Relaxed structures: Mo2Co

Hydrostatic pressure was applied to Mo2Co. The atoms and the lattice relaxed at each pressure.

Mo2Co (Fm-3m), unstable to distortion according to a learned potential, relaxed in AM05 (VASP):
{"group": "Fm-3m", "cell": {"a": 5.655}, "sites": [["Co", "4a", 0, 0, 0], ["Mo", "8c", 0.25, 0.25, 0.25]]}

Mo2Co (Fm-3m), unstable to distortion according to a learned potential, relaxed in SCAN (GPAW):
{"group": "Fm-3m", "cell": {"a": 5.686}, "sites": [["Co", "4a", 0, 0, 0], ["Mo", "8c", 0.25, 0.25, 0.25]]}

Mo2Co (Fm-3m), at 1.5 GPa, relaxed in PBEsol (Quantum ESPRESSO):
{"group": "Fm-3m", "cell": {"a": 5.652}, "sites": [["Co", "4a", 0, 0, 0], ["Mo", "8c", 0.25, 0.25, 0.25]]}

Mo2Co (Fm-3m), at 1.5 GPa, relaxed in AM05 (VASP):
{"group": "Fm-3m", "cell": {"a": 5.643}, "sites": [["Co", "4a", 0, 0, 0], ["Mo", "8c", 0.25, 0.25, 0.25]]}

Mo2Co (Fm-3m), at 3 GPa, relaxed in PBEsol (Quantum ESPRESSO):
{"group": "Fm-3m", "cell": {"a": 5.639}, "sites": [["Co", "4a", 0, 0, 0], ["Mo", "8c", 0.25, 0.25, 0.25]]}

Mo2Co (Fm-3m), at 3 GPa, relaxed in AM05 (VASP):
{"group": "Fm-3m", "cell": {"a": 5.631}, "sites": [["Co", "4a", 0, 0, 0], ["Mo", "8c", 0.25, 0.25, 0.25]]}

Mo2Co (Fm-3m), at 4.5 GPa, relaxed in PBEsol (Quantum ESPRESSO):
{"group": "Fm-3m", "cell": {"a": 5.628}, "sites": [["Co", "4a", 0, 0, 0], ["Mo", "8c", 0.25, 0.25, 0.25]]}

Mo2Co (Fm-3m), at 4.5 GPa, relaxed in AM05 (VASP):
{"group": "Fm-3m", "cell": {"a": 5.62}, "sites": [["Co", "4a", 0, 0, 0], ["Mo", "8c", 0.25, 0.25, 0.25]]}

Mo2Co (Fm-3m), at 4.5 GPa, relaxed in LDA (SIESTA):
{"group": "Fm-3m", "cell": {"a": 5.602}, "sites": [["Co", "4a", 0, 0, 0], ["Mo", "8c", 0.25, 0.25, 0.25]]}

Mo2Co (Fm-3m), at 6 GPa, relaxed in PBEsol (Quantum ESPRESSO):
{"group": "Fm-3m", "cell": {"a": 5.617}, "sites": [["Co", "4a", 0, 0, 0], ["Mo", "8c", 0.25, 0.25, 0.25]]}

Mo2Co (Fm-3m), at 6 GPa, relaxed in AM05 (VASP):
{"group": "Fm-3m", "cell": {"a": 5.609}, "sites": [["Co", "4a", 0, 0, 0], ["Mo", "8c", 0.25, 0.25, 0.25]]}

Mo2Co (Fm-3m), at 6 GPa, relaxed in SCAN (GPAW):
{"group": "Fm-3m", "cell": {"a": 5.639}, "sites": [["Co", "4a", 0, 0, 0], ["Mo", "8c", 0.25, 0.25, 0.25]]}
